Tetragonal YbZnSbF from first principles

This crystal was modelled from EuZnSbF (P4/nmm) by replacing Eu by Yb.

How was it computed?
VASP relaxed the cell in PBEsol, with PBE PAW potentials (F, Zn, Sb, Yb_2), a 520 eV cutoff, Gaussian smearing of 0.1 eV. That geometry also served for the hybrid HSE06 (VASP).

Computing times, on virtual CPUs of a shared Intel Xeon server
Method | k-points | One run
PBEsol (VASP) | 9×9×5 | 2.2 min on 2 CPUs
r2SCAN (VASP) | 9×9×5 | 2.1 min on 6 CPUs
HSE06 (VASP) | 5×5×3 | 6.6 min on 16 CPUs
One run is the wall time to compute the 8-atom cell from scratch, at fixed geometry with those k-points, plus any analysis of its bands, orbitals and charges, which differs between methods.

A machine-learned potential finds that this structure, once disturbed, distorts and gains at least 104 meV per atom. Spin-orbit coupling is left out of the properties listed below, though the crystal holds Sb. Optical values are for the mean permittivity over polarisations, from direct transitions, broadened by 0.1 eV or more, and lack excitons, local fields and phonons. They have a k-mesh of their own (14×14×8), which can leave them a few per cent off. The onset of absorption is not the band gap. In tests on known crystals, it was typically 23% too low in PBEsol and 8% too low in r2SCAN. PBEsol: The 4f electrons are frozen in the core as in Yb2+, so there are no 4f levels or moments; without U the 4f levels lie too near the Fermi level. HSE06: The 4f electrons are frozen in the core as in Yb2+, so there are no 4f levels or moments; an open 4f shell can settle in one of several states. PBEsol (VASP): With the Yb_2 pseudopotential, volumes can be far from those in all-electron runs with the same functional: YbO's is 5% smaller and YbF2's over 10% smaller, while YbS's is 4% larger.

What does the calculation predict?
Property | PBEsol | HSE06
Band gap (eV) | 0.30 | 1.03
Formation energy (eV/atom) | −1.896 | n/a
Volume per atom (Å³) | 18.46 | n/a
Onset of strong absorption (10 per μm), in eV | 2.22 | n/a

In PBEsol the gap is nearly direct; the valence edge is mainly Sb p; the conduction edge is mainly Zn s. The machine-learned potential SevenNet-0 disagrees on the volume per atom, giving 20.05 Å³. All-electron LDA in the program FLEUR disagrees on the band gap, giving 0.04 eV.

What is known of its stability?
At 0 K, the machine-learned potential SevenNet-0 finds it unstable against strain.

Where are the atoms?
The crystal is tetragonal (P4/nmm). Its primitive cell in extended XYZ format, in Å:
8
Lattice="0 4.086 0 0 0 4.086 8.8473 0 0" pbc="T T T"
F 4.424 0 0
F 4.424 2.043 2.043
Zn 0 0 0
Zn 0 2.043 2.043
Sb 7.107 2.043 0
Sb 1.74 0 2.043
Yb 3.358 2.043 0
Yb 5.49 0 2.043